Crystal record: Ba4Ga3Si (Pmm2)

This crystal was modelled from Ba4Ga3Ge (Pmm2) by replacing Ge by Si.

r2SCAN: meta-GGA DFT (VASP), gave the structure
PBEsol: plane-wave DFT (VASP), relaxed for itself
MACE-MPA-0: machine-learned potential, relaxed for itself
LDA: plane-wave DFT (GPAW), at the r2SCAN geometry

Computing times, on virtual CPUs of a shared Intel Xeon server
Method | k-points | One run
r2SCAN (VASP) | 9×8×3 | not given
r2SCAN (GPAW) | 9×8×3 | 3 min on 8 CPUs
PBEsol (VASP) | 9×8×3 | not given
LDA (GPAW) | 9×8×3 | 4 min on 2 CPUs
MS-B86bl (VASP) | 9×8×3 | not given
MACE-MPA-0 | n/a | under 1 s on 1 CPU
One run is the wall time to compute the 8-atom cell from scratch, at fixed geometry with those k-points, plus any analysis of its bands, orbitals and charges, which differs between methods.

The density of states is a broadened average over interpolated bands, and can be 20% or more from the value at the Fermi level itself.

The crystal is orthorhombic (Pmm2). Its primitive cell in POSCAR format:
Ba4Ga3Si
1.0
4.3839 0 0
0 4.9697 0
0 0 12.7217
Ga Si Ba
3 1 4
Direct
0 0 0.6936
0 0.5 0.1925
0.5 0 0.59
0.5 0.5 0.0788
0 0 0
0 0.5 0.4966
0.5 0 0.2736
0.5 0.5 0.7873

Method | Formation energy (eV/atom) | Volume per atom (Å³) | Bulk modulus (GPa) | Density of states at E_F (states/eV per atom)
r2SCAN | −0.463 | 34.65 | n/a | 0.93
PBEsol | −0.399 | 32.65 | n/a | 1.06
MACE-MPA-0 | −0.383 | 35.04 | 22 | n/a
LDA | n/a | n/a | n/a | 1.06

It has no band gap in r2SCAN, and the states at the Fermi level are mainly Ga p and Ba d.

At 0 K, MACE-MPA-0 finds no imaginary vibration in a supercell of 64 atoms.